Relaxed structures: TiSn2S3Se3

In TiSn2S3Se3, every Sn atom was replaced by V, Zr or Pb. Each began in the structure of TiSn2S3Se3, and the atoms and the lattice relaxed within its symmetry.

TiSn2S3Se3 (P3m1), relaxed in r2SCAN+D3(BJ) (our DFT code):
{"group": "P3m1", "cell": {"a": 3.663, "c": 18.07}, "sites": [["S", "1c", "2/3", "1/3", 0.0886], ["S", "1c", "2/3", "1/3", 0.4071], ["S", "1c", "2/3", "1/3", 0.7464], ["Se", "1a", 0, 0, 0.2544], ["Se", "1a", 0, 0, 0.5755], ["Se", "1a", 0, 0, 0.9177], ["Sn", "1b", "1/3", "2/3", 0.0072], ["Sn", "1b", "1/3", "2/3", 0.665], ["Ti", "1b", "1/3", "2/3", 0.3382]]}

TiSn2S3Se3 (P3m1), relaxed in rVV10 (our DFT code):
{"group": "P3m1", "cell": {"a": 3.737, "c": 17.885}, "sites": [["S", "1c", "2/3", "1/3", 0.0915], ["S", "1c", "2/3", "1/3", 0.407], ["S", "1c", "2/3", "1/3", 0.7502], ["Se", "1a", 0, 0, 0.2517], ["Se", "1a", 0, 0, 0.5733], ["Se", "1a", 0, 0, 0.9145], ["Sn", "1b", "1/3", "2/3", 0.0074], ["Sn", "1b", "1/3", "2/3", 0.6661], ["Ti", "1b", "1/3", "2/3", 0.3382]]}

TiSn2S3Se3 (P3m1), relaxed in vdW-DF3-opt1 (Quantum ESPRESSO):
{"group": "P3m1", "cell": {"a": 3.664, "c": 17.716}, "sites": [["S", "1c", "2/3", "1/3", 0.0923], ["S", "1c", "2/3", "1/3", 0.4075], ["S", "1c", "2/3", "1/3", 0.7498], ["Se", "1a", 0, 0, 0.2515], ["Se", "1a", 0, 0, 0.5726], ["Se", "1a", 0, 0, 0.9152], ["Sn", "1b", "1/3", "2/3", 0.008], ["Sn", "1b", "1/3", "2/3", 0.6653], ["Ti", "1b", "1/3", "2/3", 0.3377]]}

TiV2S3Se3 (P3m1), spin-polarized, relaxed in rVV10 (our DFT code) (doubtful: two programs disagree under rVV10):
{"group": "P3m1", "cell": {"a": 3.412, "c": 17.82}, "sites": [["S", "1c", "2/3", "1/3", 0.0791], ["S", "1c", "2/3", "1/3", 0.4158], ["S", "1c", "2/3", "1/3", 0.7485], ["Se", "1a", 0, 0, 0.2445], ["Se", "1a", 0, 0, 0.5827], ["Se", "1a", 0, 0, 0.9134], ["Ti", "1b", "1/3", "2/3", 0.3378], ["V", "1b", "1/3", "2/3", 0.0044], ["V", "1b", "1/3", "2/3", 0.6737]]}

TiZr2S3Se3 (P3m1), relaxed in r2SCAN+D3(BJ) (our DFT code) (doubtful: two programs disagree under rVV10):
{"group": "P3m1", "cell": {"a": 3.652, "c": 17.872}, "sites": [["S", "1c", "2/3", "1/3", 0.0866], ["S", "1c", "2/3", "1/3", 0.4088], ["S", "1c", "2/3", "1/3", 0.7471], ["Se", "1a", 0, 0, 0.254], ["Se", "1a", 0, 0, 0.5752], ["Se", "1a", 0, 0, 0.9147], ["Ti", "1b", "1/3", "2/3", 0.3392], ["Zr", "1b", "1/3", "2/3", 0.0069], ["Zr", "1b", "1/3", "2/3", 0.6675]]}

TiPb2S3Se3 (P3m1), unstable to distortion according to a learned potential, relaxed in rVV10 (our DFT code):
{"group": "P3m1", "cell": {"a": 3.848, "c": 17.259}, "sites": [["Pb", "1b", "1/3", "2/3", 0.0041], ["Pb", "1b", "1/3", "2/3", 0.6729], ["S", "1c", "2/3", "1/3", 0.0971], ["S", "1c", "2/3", "1/3", 0.4034], ["S", "1c", "2/3", "1/3", 0.7702], ["Se", "1a", 0, 0, 0.2492], ["Se", "1a", 0, 0, 0.5696], ["Se", "1a", 0, 0, 0.8972], ["Ti", "1b", "1/3", "2/3", 0.3364]]}

TiPb2S3Se3 (P3m1), unstable to distortion according to a learned potential, relaxed in vdW-DF3-opt1 (Quantum ESPRESSO):
{"group": "P3m1", "cell": {"a": 3.762, "c": 17.029}, "sites": [["Pb", "1b", "1/3", "2/3", 0.0033], ["Pb", "1b", "1/3", "2/3", 0.6738], ["S", "1c", "2/3", "1/3", 0.0968], ["S", "1c", "2/3", "1/3", 0.4043], ["S", "1c", "2/3", "1/3", 0.772], ["Se", "1a", 0, 0, 0.248], ["Se", "1a", 0, 0, 0.5704], ["Se", "1a", 0, 0, 0.8959], ["Ti", "1b", "1/3", "2/3", 0.3355]]}

TiPb2S3Se3 (P3m1), held on the lattice of TiSn2S3Se3, relaxed in r2SCAN+D3(BJ) (our DFT code):
{"group": "P3m1", "cell": {"a": 3.664, "c": 18.064}, "sites": [["Pb", "1b", "1/3", "2/3", 0.0079], ["Pb", "1b", "1/3", "2/3", 0.6658], ["S", "1c", "2/3", "1/3", 0.0959], ["S", "1c", "2/3", "1/3", 0.406], ["S", "1c", "2/3", "1/3", 0.754], ["Se", "1a", 0, 0, 0.2535], ["Se", "1a", 0, 0, 0.5689], ["Se", "1a", 0, 0, 0.9107], ["Ti", "1b", "1/3", "2/3", 0.3372]]}

TiPb2S3Se3 (P3m1), held on the lattice of TiSn2S3Se3, relaxed in rVV10 (our DFT code):
{"group": "P3m1", "cell": {"a": 3.738, "c": 17.869}, "sites": [["Pb", "1b", "1/3", "2/3", 0.0059], ["Pb", "1b", "1/3", "2/3", 0.6718], ["S", "1c", "2/3", "1/3", 0.0976], ["S", "1c", "2/3", "1/3", 0.4049], ["S", "1c", "2/3", "1/3", 0.7667], ["Se", "1a", 0, 0, 0.25], ["Se", "1a", 0, 0, 0.5678], ["Se", "1a", 0, 0, 0.8991], ["Ti", "1b", "1/3", "2/3", 0.3363]]}
